Relaxed structures: Cd2SSe

One point defect at a time was put into Cd2SSe: Se-on-S antisite (site 2 of 2); Se vacancy (site 2 of 2). The perfect cell has 32 atoms. Its lattice was held, and the atoms relaxed.

Cd2SSe (P3m1), relaxed in r2SCAN (VASP):
{"group": "P3m1", "cell": {"a": 4.254, "c": 13.865}, "sites": [["Cd", "1a", 0, 0, 0.2603], ["Cd", "1a", 0, 0, 0.7396], ["Cd", "1b", "1/3", "2/3", 0.0001], ["Cd", "1b", "1/3", "2/3", 0.4998], ["S", "1a", 0, 0, 0.4443], ["S", "1b", "1/3", "2/3", 0.6841], ["Se", "1a", 0, 0, 0.9317], ["Se", "1b", "1/3", "2/3", 0.1918]]}

A neutral Se-on-S antisite (site 2 of 2) in Cd2SSe (P3m1), 32-atom cell, relaxed in r2SCAN (VASP):
{"group": "P3m1", "cell": {"a": 8.508, "c": 13.865}, "sites": [["Cd", "1a", 0, 0, 0.2624], ["Cd", "1a", 0, 0, 0.7392], ["Cd", "1b", "1/3", "2/3", 0.4933], ["Cd", "1b", "1/3", "2/3", 0.9992], ["Cd", "3d", 0.3317, 0.1658, 0.0013], ["Cd", "3d", 0.3344, 0.1672, 0.4995], ["Cd", "3d", 0.5002, 0.0005, 0.2588], ["Cd", "3d", 0.5043, 0.0087, 0.7423], ["S", "1a", 0, 0, 0.4458], ["S", "3d", 0.333, 0.1665, 0.6837], ["S", "3d", 0.5009, 0.0017, 0.4423], ["Se", "1a", 0, 0, 0.9311], ["Se", "1b", "1/3", "2/3", 0.191], ["Se", "1b", "1/3", "2/3", 0.6838], ["Se", "3d", 0.3317, 0.1659, 0.1922], ["Se", "3d", 0.5008, 0.0016, 0.9337]]}

A neutral Se-on-S antisite (site 2 of 2) in Cd2SSe (P3m1), 32-atom cell, relaxed in PBEsol (VASP):
{"group": "P3m1", "cell": {"a": 8.433, "c": 13.761}, "sites": [["Cd", "1a", 0, 0, 0.4933], ["Cd", "1a", 0, 0, 0.9993], ["Cd", "1c", "2/3", "1/3", 0.2627], ["Cd", "1c", "2/3", "1/3", 0.7392], ["Cd", "3d", 0.001, 0.5005, 0.4995], ["Cd", "3d", 0.1669, 0.3338, 0.2591], ["Cd", "3d", 0.1712, 0.3424, 0.7421], ["Cd", "3d", 0.5008, 0.0016, 0.0013], ["S", "1c", "2/3", "1/3", 0.4459], ["S", "3d", 0.1676, 0.3351, 0.4424], ["S", "3d", 0.5003, 0.0005, 0.6836], ["Se", "1a", 0, 0, 0.1909], ["Se", "1a", 0, 0, 0.6838], ["Se", "1c", "2/3", "1/3", 0.931], ["Se", "3d", 0.1675, 0.3349, 0.9334], ["Se", "3d", 0.5008, 0.0017, 0.192]]}

A neutral Se vacancy (site 2 of 2) in Cd2SSe (P3m1), 32-atom cell, relaxed in r2SCAN (VASP):
{"group": "P3m1", "cell": {"a": 8.508, "c": 13.865}, "sites": [["Cd", "1a", 0, 0, 0.2709], ["Cd", "1a", 0, 0, 0.6988], ["Cd", "1b", "1/3", "2/3", 0.4997], ["Cd", "1b", "1/3", "2/3", 0.9926], ["Cd", "3d", 0.0065, 0.5032, 0.752], ["Cd", "3d", 0.2621, 0.1311, 0.9953], ["Cd", "3d", 0.3431, 0.1716, 0.5004], ["Cd", "3d", 0.5004, 0.0009, 0.2536], ["S", "1a", 0, 0, 0.4564], ["S", "1b", "1/3", "2/3", 0.6853], ["S", "3d", 0.0008, 0.5004, 0.441], ["S", "3d", 0.3399, 0.17, 0.6875], ["Se", "1b", "1/3", "2/3", 0.1881], ["Se", "3d", 0.3249, 0.1624, 0.19], ["Se", "3d", 0.5064, 0.0128, 0.9415]]}

A neutral Se vacancy (site 2 of 2) in Cd2SSe (P3m1), 32-atom cell, relaxed in PBEsol (VASP):
{"group": "P3m1", "cell": {"a": 8.433, "c": 13.761}, "sites": [["Cd", "1a", 0, 0, 0.2712], ["Cd", "1a", 0, 0, 0.6994], ["Cd", "1b", "1/3", "2/3", 0.4998], ["Cd", "1b", "1/3", "2/3", 0.9916], ["Cd", "3d", 0.0066, 0.5033, 0.7518], ["Cd", "3d", 0.2614, 0.1307, 0.9955], ["Cd", "3d", 0.3428, 0.1714, 0.5005], ["Cd", "3d", 0.5002, 0.0004, 0.2541], ["S", "1a", 0, 0, 0.4562], ["S", "1b", "1/3", "2/3", 0.6853], ["S", "3d", 0.0008, 0.5004, 0.4409], ["S", "3d", 0.3404, 0.1702, 0.6874], ["Se", "1b", "1/3", "2/3", 0.1871], ["Se", "3d", 0.3248, 0.1624, 0.1898], ["Se", "3d", 0.507, 0.0139, 0.9417]]}
